Relaxed structures: Ca2Cu2CoO2S2

In Ca2Cu2CoO2S2, a fraction x of the Cu atoms was replaced by Ag. Every composition used one cell of 18 atoms with 4 of these sites, and the atoms and the lattice relaxed.

Ca2CuAgCoO2S2 (I-4m2), spin-polarized, relaxed in PBEsol (VASP):
{"group": "I-4m2", "cell": {"a": 3.783, "c": 18.159}, "sites": [["Ag", "2d", 0, 0.5, 0.75], ["Ca", "4e", 0, 0, 0.4135], ["Co", "2a", 0, 0, 0], ["Cu", "2c", 0, 0.5, 0.25], ["O", "4f", 0, 0.5, 0.5001], ["S", "4e", 0, 0, 0.156]]}

Ca2Ag2CoO2S2 (I4/mmm), spin-polarized, relaxed in PBEsol (VASP):
{"group": "I4/mmm", "cell": {"a": 3.846, "c": 18.314}, "sites": [["Ag", "4d", 0, 0.5, 0.25], ["Ca", "4e", 0, 0, 0.4158], ["Co", "2a", 0, 0, 0], ["O", "4c", 0, 0.5, 0], ["S", "4e", 0, 0, 0.1468]]}
